Trigonal Zr3Au4 from first principles

Zr3Au4 was built from Th3Au4 (R-3) by replacing Th by Zr.

Method
The geometry is from r2SCAN (our DFT code, 500 eV cutoff) under symmetry constraints. Values from PBEsol (our DFT code) and the machine-learned potential SevenNet-0 follow a separate relaxation.

Computing times, on virtual CPUs of a shared Intel Xeon (Granite Rapids) server
Method | k-points | One run
r2SCAN (our DFT code) | 5×5×5 | 2.6 min on 1 CPU
r2SCAN (VASP) | 5×5×5 | not given
PBEsol (our DFT code) | 5×5×5 | 1.8 min on 1 CPU
SevenNet-0 | n/a | under 1 s on 1 CPU
One run is the wall time to compute the 14-atom cell from scratch, at fixed geometry with those k-points, plus any analysis of its bands, orbitals and charges, which differs between methods.

The density of states is a broadened average over interpolated bands, and can be 20% or more from the value at the Fermi level itself.

Structure
data_Zr3Au4
_symmetry_space_group_name_H-M 'R-3'
_symmetry_Int_Tables_number 148
_cell_length_a 12.856
_cell_length_b 12.856
_cell_length_c 5.746
_cell_angle_alpha 90
_cell_angle_beta 90
_cell_angle_gamma 120
loop_
_atom_site_label
_atom_site_fract_x
_atom_site_fract_y
_atom_site_fract_z
Au1 0 0 0
Au2 0 0 0.5
Au3 0.3953 0.1164 0.0458
Zr1 0.0468 0.2174 0.2259

Properties
Property | r2SCAN | PBEsol | SevenNet-0
Formation energy (eV/atom) | −0.561 | −0.552 | −0.533
Volume per atom (Å³) | 19.58 | 19.08 | 20.04
Bulk modulus (GPa) | n/a | n/a | 139
Density of states within 0.4 eV of E_F (states/eV per atom) | 0.88 | 0.92 | n/a

It has no band gap in r2SCAN, and the states at the Fermi level are mainly Zr d.

Stability
At 0 K, SevenNet-0 finds no imaginary vibration at the zone centre.